Relaxed structures: NiCu

In NiCu at 1.5 GPa, every Cu atom was replaced by Ag or Pt. Each began in the structure of NiCu, and the atoms and the lattice relaxed at 1.5 GPa within its symmetry.

NiCu (R-3m), at 1.5 GPa, relaxed in PBEsol:
{"group": "R-3m", "cell": {"a": 2.464, "c": 12.176}, "sites": [["Cu", "3a", 0, 0, 0], ["Ni", "3b", 0, 0, 0.5]]}

NiAg (R-3m), at 1.5 GPa, spin-polarized, relaxed in PBEsol:
{"group": "R-3m", "cell": {"a": 2.685, "c": 12.915}, "sites": [["Ag", "3a", 0, 0, 0], ["Ni", "3b", 0, 0, 0.5]]}
